Crystal record: SrRu2Pb2 (I4/mmm)

This crystal was built from SrRu2Ge2 (I4/mmm) by replacing Ge by Pb.

How was it computed?
Our DFT code relaxed the cell in r2SCAN, with our DFT code's soft PAW datasets, plane waves to 500 eV, Gaussian smearing of 0.1 eV. That geometry also served for the hybrid HSE06 (our DFT code). A copy was also relaxed with PBEsol (our DFT code) and TM (VASP).

Computing times, on virtual CPUs of a shared AMD EPYC server
Method | k-points | One run
r2SCAN (our DFT code) | 10×10×10 | 75 s on 1 CPU
r2SCAN (VASP) | 10×10×10 | not given
PBEsol (our DFT code) | 10×10×10 | 47 s on 1 CPU
TM (VASP) | 10×10×10 | not given
MS2 (VASP) | 10×10×10 | not given
HSE06 (our DFT code) | 8×8×8 | 1.9 min on 8 CPUs
PBEsol+DMFT (w2dynamics) | 8×8×8 | not given
One run is the wall time to compute the 5-atom cell from scratch, at fixed geometry with those k-points, plus any analysis of its bands, orbitals and charges, which differs between methods. DMFT's k-points and times are for primitive cells, which can have fewer atoms, and one run covers its bands and all the iterations of its loop.

A machine-learned potential finds that this structure, once disturbed, distorts and gains at least 129 meV per atom. HSE06 tends to make a metal's bands too wide and its moments too large, so a GGA is often nearer to measurement. TM is Tao and Mo's meta-GGA, which comes from an expansion of the density matrix. The density of states is a broadened average over interpolated bands, and can be 20% or more from the value at the Fermi level itself.

What does the calculation predict?
Property | Method and value
Formation energy (eV/atom) | r2SCAN gives 0.067, PBEsol gives 0.186, TM gives 0.209
Volume per atom (Å³) | r2SCAN gives 24.42, PBEsol gives 23.77, TM gives 23.97
Density of states at E_F (states/eV per atom) | r2SCAN gives 0.56, HSE06 gives 0.34, PBEsol gives 0.72, TM gives 0.77
Highest phonon at Γ (cm⁻¹) | PBEsol gives 204

It has no band gap in r2SCAN, and the states at the Fermi level are mainly Ru d. It has none in HSE06 either. The machine-learned potential MACE-MPA-0 has no result, as it relaxes the crystal to another structure. Dynamical mean-field theory (PBEsol+DMFT in w2dynamics; U = 4.7 eV and J = 0.62 eV on Ru d) describes the paramagnet at 600 K. Such results depend on U and J. The paramagnet is a Fermi liquid. It has a mass enhancement of 1.2 and no large unscreened d moment.

What is known of its stability?
At 0 K, PBEsol finds it unstable, with imaginary vibration at the zone centre (down to 34i cm⁻¹). In r2SCAN it is unstable against its elements.

Where are the atoms?
data_SrRu2Pb2
_symmetry_space_group_name_H-M 'I4/mmm'
_symmetry_Int_Tables_number 139
_cell_length_a 4.655
_cell_length_b 4.655
_cell_length_c 11.27
_cell_angle_alpha 90
_cell_angle_beta 90
_cell_angle_gamma 90
loop_
_atom_site_label
_atom_site_fract_x
_atom_site_fract_y
_atom_site_fract_z
Pb1 0 0 0.3626
Sr1 0 0 0
Ru1 0 0.5 0.25